V3Mn20C6 (Fm-3m)

The starting structure is that of Mn3Co20B6 (Fm-3m), with Mn replaced by V, Co replaced by Mn, and B replaced by C.

Method
VASP relaxed the atoms and the lattice in PBE, with PBE PAW potentials (C, V_pv, Mn_pv), a 520 eV cutoff, Gaussian smearing of 0.1 eV and 5×5×5 k-points along the computed cell's own vectors. The spins are collinear and spin–orbit coupling is left out, so no moment has an orbital part. An atom's moment is the part within a sphere round it, so the atoms' moments needn't add up to the cell's. In a test, such moments on V to Ni lay typically 0.2 to 0.4 μB from measured ordered moments.

Computing times, on virtual CPUs of a shared Intel Xeon server
Method | k-points | Work | Runs | Total CPU time
PBE (VASP) | 5×5×5 | 1 cell of 29 atoms, relaxed | 2 | 82 min
A total includes any relaxation, mostly from another method's geometry, and further runs for band edges, spin states, other properties or references, whose cells and meshes can differ.

The PBE formation energy is against the pure elements, each relaxed by the same method, and has no fitted corrections. In a test on known compounds, such values lay typically 0.05 eV per atom from measured enthalpies, and over 0.18 in one case of ten. It doesn't show whether the crystal is stable against other compounds.

Structure
The crystal is cubic (Fm-3m). Its 29-atom cell in extended XYZ format, in Å:
29
Lattice="0 5.2074 5.2074 5.2074 0 5.2074 5.2074 5.2074 0" pbc="T T T"
C 5.207 5.207 7.569
C 5.207 2.845 5.207
C 2.845 5.207 5.207
C 5.207 5.207 2.845
C 5.207 7.569 5.207
C 7.569 5.207 5.207
V 0 0 0
V 7.811 7.811 7.811
V 2.604 2.604 2.604
Mn 3.982 3.982 6.432
Mn 3.982 6.432 3.982
Mn 6.432 3.982 3.982
Mn 6.432 6.432 6.432
Mn 6.432 6.432 3.982
Mn 6.432 3.982 6.432
Mn 3.982 6.432 6.432
Mn 3.982 3.982 3.982
Mn 1.772 1.772 0
Mn 1.772 5.207 3.435
Mn 5.207 1.772 3.435
Mn 1.772 3.435 5.207
Mn 1.772 0 1.772
Mn 5.207 3.435 1.772
Mn 3.435 1.772 5.207
Mn 3.435 5.207 1.772
Mn 0 1.772 1.772
Mn 3.435 3.435 0
Mn 3.435 0 3.435
Mn 0 3.435 3.435

Spin moments in μB, in the same order of atoms:
PBE: −0.06 −0.06 −0.06 −0.06 −0.06 −0.06 −0.18 −0.62 −0.62 1.06 1.06 1.06 1.06 1.06 1.06 1.06 1.06 0.65 0.65 0.65 0.65 0.65 0.65 0.65 0.65 0.65 0.65 0.65 0.65

Results
Net spin moment of the 29-atom cell: PBE gives 14.37 μB
Formation energy: PBE gives −0.127 eV/atom
Volume: PBE gives 9.74 Å³ per atom

In PBE the state given has antiparallel spins that don't cancel, and no gap or one of under 0.1 eV. Its spins started with sizes of 2.5 μB on V and 4 μB on Mn. The crystal was relaxed from a start with parallel spins. No other order was tried, so the true one is left open. The relaxation kept the symmetry of the atoms and their starting spins. Any distortions of under 0.02 Å were then averaged out.